Relaxed structures: Ga3NAs2

One point defect at a time was put into Ga3NAs2: N vacancy; Ga vacancy (next to 1 N); As vacancy (site 2 of 2). The perfect cell has 24 atoms. Its lattice was held, and the atoms relaxed.

Ga3NAs2 (C2221), relaxed in r2SCAN:
{"group": "C222_1", "cell": {"a": 5.306, "b": 15.559, "c": 5.275}, "sites": [["As", "4b", 0, 0.2447, 0.25], ["As", "4b", 0, 0.417, 0.75], ["Ga", "4a", 0.1989, 0, 0.5], ["Ga", "8c", 0.2164, 0.1546, 0.9461], ["N", "4b", 0, 0.0731, 0.75]]}

Ga3NAs2 (started in C2221), relaxed in PBEsol (doubtful: it relaxed to a cell whose proportions differ from the given one's by over 8%):
{"group": "P2_1", "cell": {"a": 5.305, "b": 5.269, "c": 8.189, "beta": 108.9}, "sites": [["As", "2a", 0.244, 0.25, 0.4879], ["As", "2a", 0.4163, 0.75, 0.8327], ["Ga", "2a", 0.0616, 0.4433, 0.691], ["Ga", "2a", 0.1988, 0, 0], ["Ga", "2a", 0.3705, 0.5566, 0.3089], ["N", "2a", 0.0724, 0.75, 0.1448]]}

A neutral N vacancy in Ga3NAs2 (C2221), 24-atom cell, relaxed in r2SCAN:
23
Lattice="5.306 0 5.2749 -5.306 0 5.2749 2.653 -7.7794 0" pbc="T T T"
N 0.002 -1.14 1.307
Ga -1.214 -2.43 2.246
Ga 1.128 -0.014 2.575
Ga 1.511 -5.373 2.828
N 2.692 -6.611 3.825
As -0.053 -3.855 3.824
As -2.647 -1.354 3.948
As 2.647 -1.334 3.961
As 5.357 -3.883 4.098
Ga 3.723 -5.375 5.005
Ga -1.466 -5.357 5.05
Ga -0.938 -0.059 5.06
Ga 4.179 -0.007 5.316
Ga 0.849 -2.276 5.436
Ga -4.081 -2.431 5.635
As 0.148 -6.566 6.537
As 2.469 -3.882 6.491
As 5.149 -6.56 6.646
As -2.469 -3.883 6.705
Ga -0.86 -2.291 7.787
Ga 1.524 -5.364 8.205
Ga 0.961 -0.029 8.156
N 2.612 -6.591 9.362

A neutral N vacancy in Ga3NAs2 (C2221), 24-atom cell, relaxed in PBEsol (doubtful: it relaxed to a cell whose proportions differ from the given one's by over 8%):
23
Lattice="5.3048 0 5.2691 -5.3048 0 5.2691 2.6524 -7.7479 0" pbc="T T T"
N 0.004 -1.123 1.305
Ga -1.222 -2.415 2.214
Ga 1.131 -0.018 2.579
Ga 1.524 -5.359 2.827
N 2.695 -6.596 3.825
As -0.06 -3.836 3.796
As -2.646 -1.358 3.941
As 2.645 -1.362 3.959
As 5.357 -3.853 4.11
Ga 3.713 -5.353 4.994
Ga -1.467 -5.344 5.032
Ga -0.928 -0.072 5.071
Ga 4.176 -0.009 5.306
Ga 0.806 -2.247 5.437
Ga -4.068 -2.417 5.654
As 0.154 -6.534 6.533
As 2.438 -3.863 6.471
As 5.139 -6.529 6.642
As -2.431 -3.86 6.719
Ga -0.811 -2.244 7.765
Ga 0.938 -0.052 8.13
Ga 1.526 -5.338 8.212
N 2.606 -6.574 9.351

A neutral Ga vacancy (next to 1 N) in Ga3NAs2 (C2221), 24-atom cell, relaxed in r2SCAN:
23
Lattice="5.306 0 5.2749 -5.306 0 5.2749 2.653 -7.7794 0" pbc="T T T"
N 0.043 -1.052 1.239
As 2.677 -3.987 1.389
Ga -1.276 -2.111 2.177
Ga 3.717 -7.622 2.524
Ga 1.36 -5.344 3.036
N 2.696 -6.583 3.918
As 2.507 -1.294 3.905
As -2.579 -1.223 3.989
As -0.401 -4.518 4.794
Ga 3.902 -5.349 4.925
Ga 6.907 -7.735 5.152
Ga 1.7 -7.719 5.266
Ga 1.037 -2.563 5.525
Ga -4.092 -2.41 5.575
As 0.151 -6.25 6.514
N 0.004 -1.184 6.55
As 5.32 -6.508 6.56
As 2.817 -3.948 6.597
Ga -1.172 -2.358 7.646
Ga 1.032 -0.023 7.855
Ga 1.696 -5.357 8.254
N 2.54 -6.85 9.047
As 0.103 -3.767 9.187

A neutral Ga vacancy (next to 1 N) in Ga3NAs2 (C2221), 24-atom cell, relaxed in PBEsol (doubtful: it relaxed to a cell whose proportions differ from the given one's by over 8%):
23
Lattice="5.3048 0 5.2691 -5.3048 0 5.2691 2.6524 -7.7479 0" pbc="T T T"
N 0.048 -1.052 1.247
As 2.707 -4.006 1.361
Ga -1.268 -2.124 2.185
Ga 3.713 -7.59 2.523
Ga 1.354 -5.307 3.042
N 2.686 -6.559 3.91
As 2.514 -1.292 3.903
As -2.583 -1.224 3.988
As -0.446 -4.49 4.787
Ga 3.901 -5.332 4.896
Ga 6.916 -7.713 5.156
Ga 1.694 -7.676 5.263
Ga 1.022 -2.551 5.509
Ga -4.085 -2.406 5.589
As 5.322 -6.472 6.549
As 0.141 -6.21 6.52
N 0.004 -1.167 6.537
As 2.805 -3.948 6.573
Ga -1.174 -2.342 7.62
Ga 1.035 -0.022 7.841
Ga 1.706 -5.331 8.262
N 2.563 -6.816 9.055
As 0.106 -3.738 9.172

A neutral As vacancy (site 2 of 2) in Ga3NAs2 (C2221), 24-atom cell, relaxed in r2SCAN:
23
Lattice="5.306 0 5.2749 -5.306 0 5.2749 2.653 -7.7794 0" pbc="T T T"
N -0.015 -1.221 1.382
As 2.74 -3.856 1.481
Ga -1.243 -2.502 2.312
Ga 1.495 -5.414 2.886
Ga 0.968 -0.29 2.955
As -0.081 -3.902 3.925
N 2.596 -6.629 4.011
As -2.652 -1.284 3.962
Ga 3.772 -5.34 4.973
Ga -1.511 -5.418 5.141
Ga 1.129 -2.054 5.116
Ga 4.349 -0.153 5.167
Ga 1.526 -7.725 5.328
Ga -4.095 -2.395 5.634
As 5.357 -6.56 6.447
As 2.491 -3.821 6.364
N 0.042 -1.049 6.548
As -0.099 -6.669 6.817
Ga -0.908 -2.314 7.666
Ga 3.762 -7.732 7.892
Ga 1.509 -5.337 8.126
N 2.68 -6.6 9.206
As 0.066 -3.786 9.304

A neutral As vacancy (site 2 of 2) in Ga3NAs2 (C2221), 24-atom cell, relaxed in PBEsol (doubtful: it relaxed to a cell whose proportions differ from the given one's by over 8%):
23
Lattice="5.3048 0 5.2691 -5.3048 0 5.2691 2.6524 -7.7479 0" pbc="T T T"
Ga 1.236 -2.442 0.415
N -0.033 -1.24 1.34
As 2.849 -3.771 1.591
Ga -1.277 -2.488 2.259
Ga 1.51 -5.411 2.835
Ga 0.918 -0.317 2.926
As -0.094 -3.892 3.883
N 2.58 -6.618 3.989
As -2.655 -1.304 3.96
Ga 3.775 -5.348 4.943
Ga 4.342 -0.281 4.968
Ga 1.048 -2.027 5.149
Ga -1.513 -5.396 5.164
Ga 1.523 -7.698 5.327
As 2.438 -3.839 6.315
As 5.427 -6.574 6.354
N 0.035 -1.009 6.578
As -0.115 -6.663 6.821
Ga 3.814 -7.657 7.855
Ga -0.98 -2.037 7.958
Ga 1.518 -5.333 8.122
N 2.726 -6.544 9.172
As 0.102 -3.793 9.311
